Relaxed structures: W2C

In W2C, every W atom was replaced by Nb, Mo or Ta. Each began in the structure of W2C, and the atoms and the lattice relaxed within its symmetry.

W2C (P-31m), relaxed in LDA (VASP):
{"group": "P-31m", "cell": {"a": 5.186, "c": 4.722}, "sites": [["C", "1a", 0, 0, 0], ["C", "2d", "1/3", "2/3", 0.5], ["W", "6k", 0, 0.332, 0.2475]]}

W2C (P-31m), relaxed in LAK (VASP):
{"group": "P-31m", "cell": {"a": 5.273, "c": 4.772}, "sites": [["C", "1a", 0, 0, 0], ["C", "2d", "1/3", "2/3", 0.5], ["W", "6k", 0, 0.3319, 0.2473]]}

W2C (P-31m), relaxed in HSE12s (our DFT code):
{"group": "P-31m", "cell": {"a": 5.193, "c": 4.724}, "sites": [["C", "1a", 0, 0, 0], ["C", "2d", "1/3", "2/3", 0.5], ["W", "6k", 0, 0.3314, 0.2483]]}

Nb2C (P-31m), relaxed in LAK (VASP):
{"group": "P-31m", "cell": {"a": 5.479, "c": 4.991}, "sites": [["C", "1a", 0, 0, 0], ["C", "2d", "1/3", "2/3", 0.5], ["Nb", "6k", 0, 0.338, 0.2493]]}

Nb2C (P-31m), relaxed in HSE12s (our DFT code):
{"group": "P-31m", "cell": {"a": 5.394, "c": 4.913}, "sites": [["C", "1a", 0, 0, 0], ["C", "2d", "1/3", "2/3", 0.5], ["Nb", "6k", 0, 0.3383, 0.249]]}

Mo2C (P-31m), relaxed in LDA (VASP):
{"group": "P-31m", "cell": {"a": 5.166, "c": 4.709}, "sites": [["C", "1a", 0, 0, 0], ["C", "2d", "1/3", "2/3", 0.5], ["Mo", "6k", 0, 0.3328, 0.2486]]}

Mo2C (P-31m), relaxed in LAK (VASP):
{"group": "P-31m", "cell": {"a": 5.268, "c": 4.795}, "sites": [["C", "1a", 0, 0, 0], ["C", "2d", "1/3", "2/3", 0.5], ["Mo", "6k", 0, 0.3333, 0.2486]]}

Mo2C (P-31m), relaxed in HSE12s (our DFT code):
{"group": "P-31m", "cell": {"a": 5.17, "c": 4.702}, "sites": [["C", "1a", 0, 0, 0], ["C", "2d", "1/3", "2/3", 0.5], ["Mo", "6k", 0, 0.3332, 0.2488]]}

Ta2C (P-31m), relaxed in TM (VASP):
{"group": "P-31m", "cell": {"a": 5.385, "c": 4.905}, "sites": [["C", "1a", 0, 0, 0], ["C", "2d", "1/3", "2/3", 0.5], ["Ta", "6k", 0, 0.3373, 0.2482]]}

Ta2C (P-31m), relaxed in LAK (VASP):
{"group": "P-31m", "cell": {"a": 5.452, "c": 4.945}, "sites": [["C", "1a", 0, 0, 0], ["C", "2d", "1/3", "2/3", 0.5], ["Ta", "6k", 0, 0.338, 0.2473]]}

Ta2C (P-31m), relaxed in HSE06 (our DFT code):
{"group": "P-31m", "cell": {"a": 5.394, "c": 4.898}, "sites": [["C", "1a", 0, 0, 0], ["C", "2d", "1/3", "2/3", 0.5], ["Ta", "6k", 0, 0.3381, 0.2475]]}

Ta2C (P-31m), relaxed in HSE12s (our DFT code):
{"group": "P-31m", "cell": {"a": 5.388, "c": 4.895}, "sites": [["C", "1a", 0, 0, 0], ["C", "2d", "1/3", "2/3", 0.5], ["Ta", "6k", 0, 0.3381, 0.2475]]}

Nb2C (P-31m), held on the lattice of W2C, relaxed in r2SCAN (our DFT code):
{"group": "P-31m", "cell": {"a": 5.224, "c": 4.747}, "sites": [["C", "1a", 0, 0, 0], ["C", "2d", "1/3", "2/3", 0.5], ["Nb", "6k", 0, 0.3378, 0.2464]]}

Nb2C (P-31m), held on the lattice of W2C, relaxed in PBEsol (our DFT code):
{"group": "P-31m", "cell": {"a": 5.2, "c": 4.738}, "sites": [["C", "1a", 0, 0, 0], ["C", "2d", "1/3", "2/3", 0.5], ["Nb", "6k", 0, 0.3373, 0.2471]]}

Nb2C (P-31m), held on the lattice of W2C, relaxed in LDA (VASP):
{"group": "P-31m", "cell": {"a": 5.186, "c": 4.723}, "sites": [["C", "1a", 0, 0, 0], ["C", "2d", "1/3", "2/3", 0.5], ["Nb", "6k", 0, 0.3373, 0.247]]}

Nb2C (P-31m), held on the lattice of W2C, relaxed in LAK (VASP):
{"group": "P-31m", "cell": {"a": 5.273, "c": 4.772}, "sites": [["C", "1a", 0, 0, 0], ["C", "2d", "1/3", "2/3", 0.5], ["Nb", "6k", 0, 0.338, 0.2466]]}

Nb2C (P-31m), held on the lattice of W2C, relaxed in HSE06 (our DFT code):
{"group": "P-31m", "cell": {"a": 5.202, "c": 4.737}, "sites": [["C", "1a", 0, 0, 0], ["C", "2d", "1/3", "2/3", 0.5], ["Nb", "6k", 0, 0.3381, 0.2467]]}

Nb2C (P-31m), held on the lattice of W2C, relaxed in HSE12s (our DFT code):
{"group": "P-31m", "cell": {"a": 5.193, "c": 4.724}, "sites": [["C", "1a", 0, 0, 0], ["C", "2d", "1/3", "2/3", 0.5], ["Nb", "6k", 0, 0.3382, 0.2466]]}
